Orthorhombic TaWNiAl5 from first principles

TaWNiAl5 was built from TaNbNiAl5 (Pmm2; itself made from TaAl3 by substitution) by replacing Nb by W.

How was it computed?
r2SCAN: meta-GGA DFT (our DFT code), gave the structure
HSE06: hybrid DFT (our DFT code), relaxed for itself
PBEsol: plane-wave DFT (our DFT code), relaxed for itself

Computing times, on virtual CPUs of a shared AMD EPYC server
Method | k-points | One run
r2SCAN (our DFT code) | 10×10×5 | 71 s on 1 CPU
r2SCAN (VASP) | 10×10×5 | not given
PBEsol (our DFT code) | 10×10×5 | 51 s on 1 CPU
SCAN (VASP) | 10×10×5 | not given
HSE06 (our DFT code) | 8×8×4 | 68 s on 4 CPUs
One run is the wall time to compute the 8-atom cell from scratch, at fixed geometry with those k-points, plus any analysis of its bands, orbitals and charges, which differs between methods.

The properties listed below are for a state with no moment on Ni. HSE06 tends to make a metal's bands too wide and its moments too large, so a GGA is often nearer to measurement. The density of states is a broadened average over interpolated bands, and can be 20% or more from the value at the Fermi level itself.

What does the calculation predict?
Property | r2SCAN | HSE06 | PBEsol
Formation energy (eV/atom) | −0.266 | −0.272 | −0.239
Volume per atom (Å³) | 14.68 | 14.69 | 14.60
Bulk modulus (GPa) | 160 | 159 | 157
Density of states at E_F (states/eV per atom) | 0.45 | 0.33 | 0.47
Shear modulus (GPa) | 98 | 92 | 94

It has no band gap in r2SCAN, and the states at the Fermi level are mainly Ta d, Ni d and W d. It has none in HSE06 either.

What is known of its stability?
At 0 K, PBEsol finds no imaginary vibration at the zone centre, though the machine-learned potential MACE-MPA-0 finds it unstable, with imaginary vibration in a supercell of 32 atoms (down to 46i cm⁻¹).

Where are the atoms?
{"space_group": "Pmm2 (No. 25)", "abc_angstrom": [3.691, 3.751, 8.48], "angles": [90, 90, 90], "sites": [["Al", "1a", 0, 0, 0.4685], ["Al", "1c", 0.5, 0, 0.2463], ["Al", "1d", 0.5, 0.5, 0.029], ["Al", "1b", 0, 0.5, 0.7541], ["Al", "1c", 0.5, 0, 0.7553], ["Ni", "1b", 0, 0.5, 0.2472], ["W", "1a", 0, 0, 0.9966], ["Ta", "1d", 0.5, 0.5, 0.5032]]}